Relaxed structures: Fe6PtNi

A uniaxial stress strained Fe6PtNi along [100]. Positive strain is tensile. The atoms and the rest of the lattice relaxed, so that the only stress is the imposed one.

Fe6PtNi (P4/mmm), spin-polarized, relaxed in PBEsol (VASP):
{"group": "P4/mmm", "cell": {"a": 3.908, "c": 6.184}, "sites": [["Fe", "1c", 0.5, 0.5, 0], ["Fe", "1d", 0.5, 0.5, 0.5], ["Fe", "4i", 0, 0.5, 0.2628], ["Ni", "1b", 0, 0, 0.5], ["Pt", "1a", 0, 0, 0]]}

Fe6PtNi (P4/mmm), -0.5% uniaxial strain along [100], spin-polarized, relaxed in PBEsol (VASP):
{"group": "Pmmm", "cell": {"a": 3.889, "b": 3.895, "c": 6.229}, "sites": [["Fe", "1f", 0.5, 0.5, 0], ["Fe", "1h", 0.5, 0.5, 0.5], ["Fe", "2r", 0, 0.5, 0.2629], ["Fe", "2s", 0.5, 0, 0.2631], ["Ni", "1c", 0, 0, 0.5], ["Pt", "1a", 0, 0, 0]]}

Fe6PtNi (P4/mmm), -1% uniaxial strain along [100], spin-polarized, relaxed in PBEsol (VASP):
{"group": "Pmmm", "cell": {"a": 3.869, "b": 3.882, "c": 6.278}, "sites": [["Fe", "1f", 0.5, 0.5, 0], ["Fe", "1h", 0.5, 0.5, 0.5], ["Fe", "2r", 0, 0.5, 0.2631], ["Fe", "2s", 0.5, 0, 0.2634], ["Ni", "1c", 0, 0, 0.5], ["Pt", "1a", 0, 0, 0]]}

Fe6PtNi (P4/mmm), -1.5% uniaxial strain along [100], spin-polarized, relaxed in PBEsol (VASP):
{"group": "Pmmm", "cell": {"a": 3.85, "b": 3.867, "c": 6.328}, "sites": [["Fe", "1f", 0.5, 0.5, 0], ["Fe", "1h", 0.5, 0.5, 0.5], ["Fe", "2r", 0, 0.5, 0.2633], ["Fe", "2s", 0.5, 0, 0.2637], ["Ni", "1c", 0, 0, 0.5], ["Pt", "1a", 0, 0, 0]]}

Fe6PtNi (P4/mmm), -1.5% uniaxial strain along [100], other dimensions held, spin-polarized, relaxed in PBEsol (VASP):
{"group": "Pmmm", "cell": {"a": 3.85, "b": 3.908, "c": 6.182}, "sites": [["Fe", "1f", 0.5, 0.5, 0], ["Fe", "1h", 0.5, 0.5, 0.5], ["Fe", "2r", 0, 0.5, 0.2624], ["Fe", "2s", 0.5, 0, 0.2638], ["Ni", "1c", 0, 0, 0.5], ["Pt", "1a", 0, 0, 0]]}
